Sn3Pb2SeTe4 (C2/m)

This crystal was built from Pb5SeTe4 (C2/m; itself made from PbTe by substitution) by replacing 60% of the Pb by Sn in an ordered pattern.

Our DFT code relaxed the cell in r2SCAN, with our DFT code's soft PAW datasets, plane waves to 500 eV, Gaussian smearing of 0.02 eV. A copy was also relaxed with the hybrid HSE06 (our DFT code) and PBEsol (our DFT code).

Computing times, on virtual CPUs of a shared AMD EPYC server
Method | k-points | One run
r2SCAN (our DFT code) | 6×6×6 | 2 min on 2 CPUs
PBEsol (our DFT code) | 6×6×6 | 1.8 min on 1 CPU
r2SCAN+rVV10 (VASP) | 6×6×6 | not given
HSE06 (our DFT code) | 4×4×4 | 80 s on 4 CPUs
revPBE0 (our DFT code) | 4×4×4 | 1.9 min on 4 CPUs
One run is the wall time to compute the 10-atom cell from scratch, at fixed geometry with those k-points, plus any analysis of its bands, orbitals and charges, which differs between methods. Semilocal runs correct the energies, forces and stresses of HSE06 (our DFT code) and revPBE0 (our DFT code) for a coarse k-mesh, and a single run's time leaves them out.

Spin-orbit coupling is left out of the properties listed below, though the crystal holds Pb and Te. The HSE06 k-mesh is coarse, which can put its gap about 0.1 eV off.

data_Sn3Pb2SeTe4
_symmetry_space_group_name_H-M 'C2/m'
_symmetry_Int_Tables_number 12
_cell_length_a 14.93
_cell_length_b 4.504
_cell_length_c 11.018
_cell_angle_alpha 90
_cell_angle_beta 119.5
_cell_angle_gamma 90
loop_
_atom_site_label
_atom_site_fract_x
_atom_site_fract_y
_atom_site_fract_z
Se1 0 0.5 0
Te1 0.3072 0 0.1937
Te2 0.0994 0 0.4019
Sn1 0 0.5 0.5
Sn2 0.9057 0 0.0924
Pb1 0.6962 0 0.2897

Band gap (eV): r2SCAN gives 0.33, HSE06 gives 0.43, PBEsol gives 0.00
Formation energy (eV/atom): r2SCAN gives −0.382, HSE06 gives −0.367, PBEsol gives −0.349
Volume per atom (Å³): r2SCAN gives 32.24, HSE06 gives 32.03, PBEsol gives 30.97
Bulk modulus (GPa): PBEsol gives 47

In r2SCAN the valence edge is mainly Te p and Sn s; the conduction edge is mainly Sn p and Pb p. revPBE0 typically makes a semiconductor's gap 0.6 eV too wide. The hybrid revPBE0 in our DFT code disagrees on the band gap, giving 1.04 eV. GAM in the program VASP disagrees on the volume per atom, giving 36.06 Å³.

The polar vibrations of monochalcogenides of Ge, Sn or Pb are sensitive to the pseudopotential, the basis and, with a narrow gap or none, the k-mesh. Under one functional, two programs can differ on them by tens of cm⁻¹, and even on whether the cell is stable, so a difference between methods needn't come from the functional. At 0 K, r2SCAN finds it unstable, with imaginary vibration at the zone centre (down to 48i cm⁻¹), though PBEsol finds no imaginary vibration at the zone centre. Its r2SCAN energy of mixing from Pb5SeTe4 and Sn5SeTe4 in the C2/m structure is +4 meV/atom.